Relaxed structures: K2HI

In K2HI at 1 GPa, every H atom was replaced by F or Cl. Each began in the structure of K2HI, and the atoms and the lattice relaxed at 1 GPa within its symmetry.

K2HI (P4/mmm), at 1 GPa, relaxed in PBEsol (Quantum ESPRESSO):
{"group": "P4/mmm", "cell": {"a": 3.837, "c": 7.615}, "sites": [["H", "1c", 0.5, 0.5, 0], ["I", "1d", 0.5, 0.5, 0.5], ["K", "2g", 0, 0, 0.2174]]}

K2FI (P4/mmm), at 1 GPa, relaxed in PBEsol (Quantum ESPRESSO):
{"group": "P4/mmm", "cell": {"a": 3.722, "c": 7.483}, "sites": [["F", "1c", 0.5, 0.5, 0], ["I", "1d", 0.5, 0.5, 0.5], ["K", "2g", 0, 0, 0.206]]}

K2ClI (P4/mmm), at 1 GPa, relaxed in PBEsol (Quantum ESPRESSO):
{"group": "P4/mmm", "cell": {"a": 3.925, "c": 7.839}, "sites": [["Cl", "1c", 0.5, 0.5, 0], ["I", "1d", 0.5, 0.5, 0.5], ["K", "2g", 0, 0, 0.2274]]}
